Relaxed structures: Y4FeRuNi2

Biaxial strain was applied to Y4FeRuNi2 in the (110) plane. Positive strain is tensile. Indices refer to the conventional cell of the ordered crystal (I4/mmm). On the tetragonal axes of the simpler crystal in which Fe and Ru aren't told apart, (110) is of the type {100}. The atoms and the rest of the lattice relaxed, so that the only stress is the imposed one.

Y4FeRuNi2 (I4/mmm), relaxed in r2SCAN+rVV10:
{"group": "I4/mmm", "cell": {"a": 4.771, "c": 13.244}, "sites": [["Fe", "2b", 0, 0, 0.5], ["Ni", "4e", 0, 0, 0.2518], ["Ru", "2a", 0, 0, 0], ["Y", "8g", 0, 0.5, 0.1237]]}

Y4FeRuNi2 (I4/mmm), -0.75% biaxial strain in the (110) plane, relaxed in r2SCAN:
{"group": "Fmmm", "cell": {"a": 6.722, "b": 6.804, "c": 13.209}, "sites": [["Fe", "4b", 0, 0, 0.5], ["Ni", "8i", 0, 0, 0.2519], ["Ru", "4a", 0, 0, 0], ["Y", "16j", 0.25, 0.25, 0.1237]]}

Y4FeRuNi2 (I4/mmm), -0.75% biaxial strain in the (110) plane, relaxed in PBEsol:
{"group": "Fmmm", "cell": {"a": 6.624, "b": 6.708, "c": 13.138}, "sites": [["Fe", "4b", 0, 0, 0.5], ["Ni", "8i", 0, 0, 0.251], ["Ru", "4a", 0, 0, 0], ["Y", "16j", 0.25, 0.25, 0.1237]]}

Y4FeRuNi2 (I4/mmm), -0.75% biaxial strain in the (110) plane, relaxed in r2SCAN+rVV10:
{"group": "Fmmm", "cell": {"a": 6.695, "b": 6.778, "c": 13.147}, "sites": [["Fe", "4b", 0, 0, 0.5], ["Ni", "8i", 0, 0, 0.2518], ["Ru", "4a", 0, 0, 0], ["Y", "16j", 0.25, 0.25, 0.1239]]}

Y4FeRuNi2 (I4/mmm), -1.5% biaxial strain in the (110) plane, relaxed in r2SCAN:
{"group": "Fmmm", "cell": {"a": 6.671, "b": 6.836, "c": 13.109}, "sites": [["Fe", "4b", 0, 0, 0.5], ["Ni", "8i", 0, 0, 0.2519], ["Ru", "4a", 0, 0, 0], ["Y", "16j", 0.25, 0.25, 0.1239]]}

Y4FeRuNi2 (I4/mmm), -1.5% biaxial strain in the (110) plane, relaxed in PBEsol:
{"group": "Fmmm", "cell": {"a": 6.574, "b": 6.743, "c": 13.039}, "sites": [["Fe", "4b", 0, 0, 0.5], ["Ni", "8i", 0, 0, 0.251], ["Ru", "4a", 0, 0, 0], ["Y", "16j", 0.25, 0.25, 0.1239]]}

Y4FeRuNi2 (I4/mmm), -1.5% biaxial strain in the (110) plane, relaxed in r2SCAN+rVV10:
{"group": "Fmmm", "cell": {"a": 6.645, "b": 6.81, "c": 13.048}, "sites": [["Fe", "4b", 0, 0, 0.5], ["Ni", "8i", 0, 0, 0.2518], ["Ru", "4a", 0, 0, 0], ["Y", "16j", 0.25, 0.25, 0.1241]]}

Y4FeRuNi2 (I4/mmm), -2.25% biaxial strain in the (110) plane, relaxed in r2SCAN:
{"group": "Fmmm", "cell": {"a": 6.621, "b": 6.869, "c": 13.009}, "sites": [["Fe", "4b", 0, 0, 0.5], ["Ni", "8i", 0, 0, 0.2518], ["Ru", "4a", 0, 0, 0], ["Y", "16j", 0.25, 0.25, 0.1241]]}

Y4FeRuNi2 (I4/mmm), -2.25% biaxial strain in the (110) plane, relaxed in PBEsol:
{"group": "Fmmm", "cell": {"a": 6.524, "b": 6.779, "c": 12.94}, "sites": [["Fe", "4b", 0, 0, 0.5], ["Ni", "8i", 0, 0, 0.251], ["Ru", "4a", 0, 0, 0], ["Y", "16j", 0.25, 0.25, 0.1241]]}

Y4FeRuNi2 (I4/mmm), -2.25% biaxial strain in the (110) plane, relaxed in r2SCAN+rVV10:
{"group": "Fmmm", "cell": {"a": 6.594, "b": 6.844, "c": 12.948}, "sites": [["Fe", "4b", 0, 0, 0.5], ["Ni", "8i", 0, 0, 0.2518], ["Ru", "4a", 0, 0, 0], ["Y", "16j", 0.25, 0.25, 0.1243]]}

Y4FeRuNi2 (I4/mmm), -2.25% biaxial strain in the (110) plane, relaxed in HSE06:
{"group": "Fmmm", "cell": {"a": 6.637, "b": 6.883, "c": 12.992}, "sites": [["Fe", "4b", 0, 0, 0.5], ["Ni", "8i", 0, 0, 0.2525], ["Ru", "4a", 0, 0, 0], ["Y", "16j", 0.25, 0.25, 0.1236]]}

Y4FeRuNi2 (I4/mmm), -2.25% biaxial strain in the (110) plane, other dimensions held, relaxed in r2SCAN:
{"group": "Fmmm", "cell": {"a": 6.621, "b": 6.773, "c": 13.009}, "sites": [["Fe", "4b", 0, 0, 0.5], ["Ni", "8i", 0, 0, 0.2518], ["Ru", "4a", 0, 0, 0], ["Y", "16j", 0.25, 0.25, 0.1242]]}

Y4FeRuNi2 (I4/mmm), -2.25% biaxial strain in the (110) plane, other dimensions held, relaxed in PBEsol:
{"group": "Fmmm", "cell": {"a": 6.524, "b": 6.674, "c": 12.94}, "sites": [["Fe", "4b", 0, 0, 0.5], ["Ni", "8i", 0, 0, 0.251], ["Ru", "4a", 0, 0, 0], ["Y", "16j", 0.25, 0.25, 0.1242]]}

Y4FeRuNi2 (I4/mmm), -2.25% biaxial strain in the (110) plane, other dimensions held, relaxed in r2SCAN+rVV10:
{"group": "Fmmm", "cell": {"a": 6.594, "b": 6.746, "c": 12.948}, "sites": [["Fe", "4b", 0, 0, 0.5], ["Ni", "8i", 0, 0, 0.2517], ["Ru", "4a", 0, 0, 0], ["Y", "16j", 0.25, 0.25, 0.1244]]}
